Relaxed structures: Sb2S3

In strained Sb2S3, one S atom in 21 (6-fold site) was replaced by Cl or As. All runs used one cell of 35 atoms, in which the atoms and the lattice normal to the strained plane relaxed.

Cl substituting for S (6-fold site) in Sb2S3 (R-3m), under -0.5% of biaxial strain in the (0001) plane, 1 in 21, relaxed in PBE+D3(BJ) (VASP):
{"group": "R-3", "cell": {"a": 10.211, "c": 27.67}, "sites": [["Cl", "3a", 0, 0, 0], ["S", "6c", 0, 0, 0.2171], ["S", "18f", 0.0454, 0.2377, 0.4516], ["S", "18f", 0.0465, 0.2355, 0.6676], ["S", "18f", 0.0485, 0.2389, 0.8794], ["Sb", "6c", 0, 0, 0.3953], ["Sb", "18f", 0.0473, 0.2363, 0.2693], ["Sb", "18f", 0.0486, 0.2415, 0.0712]]}

As substituting for S (6-fold site) in Sb2S3 (R-3m), under -0.5% of biaxial strain in the (0001) plane, 1 in 21, relaxed in PBE+D3(BJ) (VASP):
{"group": "R-3", "cell": {"a": 10.211, "c": 27.204}, "sites": [["As", "3a", 0, 0, 0], ["S", "6c", 0, 0, 0.2131], ["S", "18f", 0.0471, 0.2418, 0.6665], ["S", "18f", 0.0487, 0.2377, 0.8813], ["S", "18f", 0.0611, 0.2374, 0.4543], ["Sb", "6c", 0, 0, 0.4023], ["Sb", "18f", 0.046, 0.239, 0.2667], ["Sb", "18f", 0.0474, 0.2382, 0.0648]]}
